Relaxed structures: Au2Ag3Cu2

Films of Au2Ag3Cu2 were cut with (100) or (110) faces. Each has the bulk's composition, and bare surfaces. Indices refer to the conventional cell of the ordered crystal (C2/m). The in-plane lattice was held at the bulk's, and all atoms relaxed.

Au2Ag3Cu2 (Cmmm), relaxed in PBEsol:
{"group": "Cmmm", "cell": {"a": 4.107, "b": 18.665, "c": 2.794}, "sites": [["Ag", "2c", 0, 0.5, 0.5], ["Ag", "4i", 0, 0.0756, 0], ["Au", "4j", 0, 0.341, 0.5], ["Cu", "4i", 0, 0.2154, 0]]}

The (100) surface of Au2Ag3Cu2 (Cmmm), 10.2 Å film, relaxed in r2SCAN:
35
Lattice="18.8613 0 0 0 2.8312 0 0 0 21.1881" pbc="T T F"
Ag 0 1.402 6.446
Au 3.034 1.402 6.521
Au 15.827 1.402 6.521
Cu 5.295 2.818 6.487
Ag 7.985 2.818 6.502
Ag 10.876 2.818 6.502
Cu 13.566 2.818 6.487
Au 6.397 1.402 8.494
Ag 9.431 1.402 8.534
Au 12.464 1.402 8.494
Ag 1.412 2.818 8.501
Ag 17.449 2.818 8.501
Cu 4.051 2.818 8.568
Cu 14.811 2.818 8.568
Ag 0 1.402 10.594
Au 2.995 1.402 10.594
Au 15.866 1.402 10.594
Cu 5.381 2.818 10.594
Ag 7.994 2.818 10.594
Ag 10.867 2.818 10.594
Cu 13.481 2.818 10.594
Cu 4.051 2.818 12.62
Cu 14.811 2.818 12.62
Au 6.397 1.402 12.694
Ag 9.431 1.402 12.655
Au 12.464 1.402 12.694
Ag 1.412 2.818 12.687
Ag 17.449 2.818 12.687
Ag 0 1.402 14.743
Au 3.034 1.402 14.668
Au 15.827 1.402 14.668
Cu 5.295 2.818 14.701
Ag 7.985 2.818 14.686
Ag 10.876 2.818 14.686
Cu 13.566 2.818 14.701

The (100) surface of Au2Ag3Cu2 (Cmmm), 10.2 Å film, relaxed in PBEsol:
35
Lattice="18.6643 0 0 0 2.7948 0 0 0 21.1881" pbc="T T F"
Ag 0 1.384 6.486
Au 2.975 1.384 6.547
Au 15.689 1.384 6.547
Cu 5.24 2.782 6.498
Ag 7.908 2.782 6.528
Ag 10.757 2.782 6.528
Cu 13.424 2.782 6.498
Au 6.353 1.384 8.506
Ag 9.332 1.384 8.548
Au 12.311 1.384 8.506
Ag 1.398 2.782 8.523
Ag 17.266 2.782 8.523
Cu 4.013 2.782 8.574
Cu 14.651 2.782 8.574
Ag 0 1.384 10.594
Au 2.947 1.384 10.594
Au 15.717 1.384 10.594
Cu 5.326 2.782 10.594
Ag 7.914 2.782 10.594
Ag 10.751 2.782 10.594
Cu 13.338 2.782 10.594
Ag 9.332 1.384 12.64
Cu 4.013 2.782 12.614
Cu 14.651 2.782 12.614
Au 6.353 1.384 12.682
Au 12.311 1.384 12.682
Ag 1.398 2.782 12.665
Ag 17.266 2.782 12.665
Au 2.975 1.384 14.641
Au 15.689 1.384 14.641
Ag 0 1.384 14.702
Cu 5.24 2.782 14.69
Ag 7.908 2.782 14.66
Ag 10.757 2.782 14.66
Cu 13.424 2.782 14.69

The (110) surface of Au2Ag3Cu2 (Cmmm), 12.0 Å film, relaxed in r2SCAN:
21
Lattice="2.8312 0.0006 0 -0.0022 9.6545 0 0 0 24.3938" pbc="T T F"
Ag 2.817 8.222 6.614
Cu 2.817 5.608 7.083
Au 1.402 3.435 7.586
Ag 1.403 0.583 8.014
Au 1.401 7.107 8.817
Cu 2.818 4.835 9.38
Ag 2.817 2.255 9.879
Ag 2.817 9.151 10.405
Cu 2.815 6.58 11.055
Au 1.402 4.257 11.588
Ag 1.403 1.323 12.197
Au 1.401 8.044 12.806
Cu 2.819 5.722 13.339
Ag 2.817 3.151 13.989
Ag 2.819 0.392 14.515
Cu 2.816 7.467 15.013
Au 1.402 5.194 15.576
Ag 1.402 2.063 16.38
Au 1.401 8.866 16.808
Cu 2.817 6.694 17.311
Ag 2.817 4.079 17.78

The (110) surface of Au2Ag3Cu2 (Cmmm), 12.0 Å film, relaxed in PBEsol:
21
Lattice="2.7948 0.0007 0 -0.0021 9.5554 0 0 0 24.3938" pbc="T T F"
Ag 2.78 8.136 6.628
Cu 2.781 5.542 7.098
Au 1.384 3.366 7.617
Ag 1.385 0.544 8.071
Au 1.383 7.059 8.827
Cu 2.781 4.785 9.387
Ag 2.782 2.228 9.894
Ag 2.78 9.055 10.431
Cu 2.781 6.51 11.061
Au 1.384 4.192 11.59
Ag 1.385 1.31 12.197
Au 1.383 7.982 12.803
Cu 2.781 5.665 13.333
Ag 2.782 3.12 13.962
Ag 2.782 0.392 14.5
Cu 2.781 7.39 15.007
Au 1.384 5.116 15.567
Ag 1.384 2.075 16.323
Au 1.383 8.809 16.776
Cu 2.781 6.634 17.296
Ag 2.781 4.039 17.766
